Relaxed structures: HfSiO4

Biaxial strain was applied to HfSiO4 in the (0001) plane. Positive strain is tensile. Indices refer to the conventional cell of the ordered crystal (R-3m). The atoms and the rest of the lattice relaxed, so that the only stress is the imposed one.

HfSiO4 (R-3m), -1.5% biaxial strain in the (0001) plane, relaxed in PBE (VASP):
{"group": "R-3m", "cell": {"a": 5.756, "c": 28.894}, "sites": [["Hf", "6c", 0, 0, 0.4325], ["O", "3a", 0, 0, 0], ["O", "3b", 0, 0, 0.5], ["O", "18h", 0.0276, 0.5138, 0.7421], ["Si", "6c", 0, 0, 0.0561]]}

HfSiO4 (R-3m), -0.75% biaxial strain in the (0001) plane, relaxed in PBE (VASP):
{"group": "R-3m", "cell": {"a": 5.8, "c": 28.641}, "sites": [["Hf", "6c", 0, 0, 0.432], ["O", "3a", 0, 0, 0], ["O", "3b", 0, 0, 0.5], ["O", "18h", 0.0284, 0.5142, 0.7425], ["Si", "6c", 0, 0, 0.0566]]}

HfSiO4 (R-3m), +0.75% biaxial strain in the (0001) plane, relaxed in PBE (VASP):
{"group": "R-3m", "cell": {"a": 5.887, "c": 28.136}, "sites": [["Hf", "6c", 0, 0, 0.4311], ["O", "3a", 0, 0, 0], ["O", "3b", 0, 0, 0.5], ["O", "18h", 0.0299, 0.515, 0.7433], ["Si", "6c", 0, 0, 0.0577]]}

HfSiO4 (R-3m), +1.5% biaxial strain in the (0001) plane, relaxed in PBE (VASP):
{"group": "R-3m", "cell": {"a": 5.931, "c": 27.888}, "sites": [["Hf", "6c", 0, 0, 0.4306], ["O", "3a", 0, 0, 0], ["O", "3b", 0, 0, 0.5], ["O", "18h", 0.0306, 0.5153, 0.7436], ["Si", "6c", 0, 0, 0.0582]]}

HfSiO4 (R-3m), +1.5% biaxial strain in the (0001) plane, other dimensions held, relaxed in PBE (VASP):
{"group": "R-3m", "cell": {"a": 5.931, "c": 28.387}, "sites": [["Hf", "6c", 0, 0, 0.4311], ["O", "3a", 0, 0, 0], ["O", "3b", 0, 0, 0.5], ["O", "18h", 0.0299, 0.5149, 0.7432], ["Si", "6c", 0, 0, 0.0576]]}
